Relaxed structures: Hf5ZrN6

Biaxial strain was applied to Hf5ZrN6 in the (0001) plane. Positive strain is tensile. The atoms and the rest of the lattice relaxed, so that the only stress is the imposed one.

Hf5ZrN6 (P-6m2), relaxed in PBEsol (GPAW):
{"group": "P-6m2", "cell": {"a": 3.135, "c": 16.22}, "sites": [["Hf", "1c", "1/3", "2/3", 0], ["Hf", "2g", 0, 0, 0.1665], ["Hf", "2h", "1/3", "2/3", 0.333], ["N", "2i", "2/3", "1/3", 0.0832], ["N", "2i", "2/3", "1/3", 0.2495], ["N", "2i", "2/3", "1/3", 0.4156], ["Zr", "1b", 0, 0, 0.5]]}

Hf5ZrN6 (P-6m2), -1% biaxial strain in the (0001) plane, relaxed in r2SCAN (VASP):
{"group": "P-6m2", "cell": {"a": 3.111, "c": 16.354}, "sites": [["Hf", "1c", "1/3", "2/3", 0], ["Hf", "2g", 0, 0, 0.1661], ["Hf", "2h", "1/3", "2/3", 0.3322], ["N", "2i", "2/3", "1/3", 0.083], ["N", "2i", "2/3", "1/3", 0.2489], ["N", "2i", "2/3", "1/3", 0.4141], ["Zr", "1b", 0, 0, 0.5]]}

Hf5ZrN6 (P-6m2), -1% biaxial strain in the (0001) plane, relaxed in PBEsol (GPAW):
{"group": "P-6m2", "cell": {"a": 3.104, "c": 16.296}, "sites": [["Hf", "1c", "1/3", "2/3", 0], ["Hf", "2g", 0, 0, 0.1665], ["Hf", "2h", "1/3", "2/3", 0.333], ["N", "2i", "2/3", "1/3", 0.0832], ["N", "2i", "2/3", "1/3", 0.2495], ["N", "2i", "2/3", "1/3", 0.4156], ["Zr", "1b", 0, 0, 0.5]]}

Hf5ZrN6 (P-6m2), -2% biaxial strain in the (0001) plane, relaxed in r2SCAN (VASP):
{"group": "P-6m2", "cell": {"a": 3.079, "c": 16.431}, "sites": [["Hf", "1c", "1/3", "2/3", 0], ["Hf", "2g", 0, 0, 0.1661], ["Hf", "2h", "1/3", "2/3", 0.3322], ["N", "2i", "2/3", "1/3", 0.0829], ["N", "2i", "2/3", "1/3", 0.2488], ["N", "2i", "2/3", "1/3", 0.414], ["Zr", "1b", 0, 0, 0.5]]}

Hf5ZrN6 (P-6m2), -2% biaxial strain in the (0001) plane, relaxed in PBEsol (GPAW):
{"group": "P-6m2", "cell": {"a": 3.072, "c": 16.38}, "sites": [["Hf", "1c", "1/3", "2/3", 0], ["Hf", "2g", 0, 0, 0.1664], ["Hf", "2h", "1/3", "2/3", 0.333], ["N", "2i", "2/3", "1/3", 0.0832], ["N", "2i", "2/3", "1/3", 0.2494], ["N", "2i", "2/3", "1/3", 0.4155], ["Zr", "1b", 0, 0, 0.5]]}

Hf5ZrN6 (P-6m2), -3% biaxial strain in the (0001) plane, relaxed in r2SCAN (VASP):
{"group": "P-6m2", "cell": {"a": 3.048, "c": 16.522}, "sites": [["Hf", "1c", "1/3", "2/3", 0], ["Hf", "2g", 0, 0, 0.166], ["Hf", "2h", "1/3", "2/3", 0.3322], ["N", "2i", "2/3", "1/3", 0.0828], ["N", "2i", "2/3", "1/3", 0.2486], ["N", "2i", "2/3", "1/3", 0.4138], ["Zr", "1b", 0, 0, 0.5]]}

Hf5ZrN6 (P-6m2), -3% biaxial strain in the (0001) plane, relaxed in PBEsol (GPAW):
{"group": "P-6m2", "cell": {"a": 3.041, "c": 16.48}, "sites": [["Hf", "1c", "1/3", "2/3", 0], ["Hf", "2g", 0, 0, 0.1664], ["Hf", "2h", "1/3", "2/3", 0.333], ["N", "2i", "2/3", "1/3", 0.0831], ["N", "2i", "2/3", "1/3", 0.2493], ["N", "2i", "2/3", "1/3", 0.4154], ["Zr", "1b", 0, 0, 0.5]]}

Hf5ZrN6 (P-6m2), -3% biaxial strain in the (0001) plane, other dimensions held, relaxed in r2SCAN (VASP):
{"group": "P-6m2", "cell": {"a": 3.048, "c": 16.284}, "sites": [["Hf", "1c", "1/3", "2/3", 0], ["Hf", "2g", 0, 0, 0.1661], ["Hf", "2h", "1/3", "2/3", 0.3322], ["N", "2i", "2/3", "1/3", 0.083], ["N", "2i", "2/3", "1/3", 0.2488], ["N", "2i", "2/3", "1/3", 0.4141], ["Zr", "1b", 0, 0, 0.5]]}

Hf5ZrN6 (P-6m2), -3% biaxial strain in the (0001) plane, other dimensions held, relaxed in PBEsol (GPAW):
{"group": "P-6m2", "cell": {"a": 3.041, "c": 16.22}, "sites": [["Hf", "1c", "1/3", "2/3", 0], ["Hf", "2g", 0, 0, 0.1664], ["Hf", "2h", "1/3", "2/3", 0.333], ["N", "2i", "2/3", "1/3", 0.0832], ["N", "2i", "2/3", "1/3", 0.2495], ["N", "2i", "2/3", "1/3", 0.4156], ["Zr", "1b", 0, 0, 0.5]]}
